Relaxed structures: NbVC

Films of NbVC with (11-20) faces were cut to different thicknesses. Each has the bulk's composition, and bare surfaces. The in-plane lattice was held at the bulk's, and all atoms relaxed.

The (11-20) surface of NbVC (P3m1), 4.5 Å film, relaxed in r2SCAN (VASP):
9
Lattice="4.7555 0 0 0 5.2266 0 0 0 15.9989" pbc="T T F"
Nb 3.578 0.993 6.525
C 0.063 2.612 6.522
V 1.173 4.205 6.823
C 4.723 0.084 7.999
V 1.191 1.703 7.999
Nb 3.482 3.499 7.999
V 1.173 4.205 9.176
Nb 3.578 0.993 9.474
C 0.063 2.612 9.477

The (11-20) surface of NbVC (P3m1), 6.0 Å film, relaxed in r2SCAN (VASP):
12
Lattice="4.7555 0 0 0 5.2266 0 0 0 17.4984" pbc="T T F"
Nb 3.66 0.914 6.48
C 0.099 2.612 6.535
V 1.089 4.27 6.662
C 0.034 0.03 8.016
V 1.139 1.732 7.997
Nb 3.49 3.508 7.961
Nb 3.49 0.895 9.538
C 0.034 2.643 9.482
V 1.139 4.346 9.501
V 1.089 1.657 10.837
Nb 3.66 3.528 11.018
C 0.099 5.225 10.963

The (11-20) surface of NbVC (P3m1), 7.5 Å film, relaxed in r2SCAN (VASP):
15
Lattice="4.7555 0 0 0 5.2266 0 0 0 18.9978" pbc="T T F"
Nb 3.671 0.916 6.482
C 0.107 2.612 6.553
V 1.101 4.283 6.658
Nb 3.465 3.508 7.937
C 0.047 0.022 7.997
V 1.171 1.727 7.988
Nb 3.529 0.88 9.499
C 0.042 2.623 9.499
V 1.083 4.334 9.499
C 0.047 0.022 11
V 1.171 1.727 11.01
Nb 3.465 3.508 11.061
V 1.101 4.283 12.34
C 0.107 2.612 12.445
Nb 3.671 0.916 12.516
